Hf2Cr2AlC3 (P-3m1)

Hf2Cr2AlC3 was derived from Hf2W2AlC3 (P-3m1; itself made from Nb4AlC3 by substitution) by replacing W by Cr.

We optimised the atoms and lattice with plane-wave PBE in Quantum ESPRESSO, keeping the symmetry. For comparison we relaxed it with the machine-learned potential MACE-MPA-0.

Computing times, on virtual CPUs of a shared server
Method | k-points | One run
PBE (Quantum ESPRESSO) | 11×11×1 | 3.1 min on 8 CPUs
revTPSS (VASP) | 11×11×1 | not given
MACE-MPA-0 | n/a | under 1 s on 1 CPU
One run is the wall time to compute the 16-atom cell from scratch, at fixed geometry with those k-points, plus any analysis of its bands, orbitals and charges, which differs between methods.

The properties listed below are for a state without spin. A further run found that under PBEsol, which tends to favour moments less than PBE does, a magnetic state lies lower, so the missing moment very likely comes from the set-up. The formation energy's elemental references include diamond-cubic C. The density of states is a broadened average over interpolated bands, and can be 20% or more from the value at the Fermi level itself.

The crystal is trigonal (P-3m1). Its primitive cell in extended XYZ format, in Å:
16
Lattice="-3.1514 0 0 1.5757 -2.7292 0 0 0 22.8802" pbc="T T T"
C 0 -1.819 20.101
C -1.576 -0.91 9.19
C -1.576 -0.91 2.779
C 0 0 11.44
C 0 -1.819 13.69
C 0 0 0
Al 0 -1.819 6.395
Al -1.576 -0.91 16.486
Hf 0 0 18.866
Hf 0 0 4.014
Hf -1.576 -0.91 21.545
Hf 0 -1.819 1.336
Cr 0 0 8.444
Cr 0 0 14.437
Cr 0 -1.819 10.375
Cr -1.576 -0.91 12.506

Method | Formation energy (eV/atom) | Volume per atom (Å³) | Bulk modulus (GPa) | Density of states within 0.4 eV of E_F (states/eV per atom)
PBE | −0.354 | 12.30 | n/a | 0.68
MACE-MPA-0 | −0.381 | 12.27 | 194 | n/a

It has no band gap in PBE, and the states at the Fermi level are mainly Cr d.

At 0 K, MACE-MPA-0 finds it unstable, with imaginary vibration in a supercell of 64 atoms (down to 107i cm⁻¹).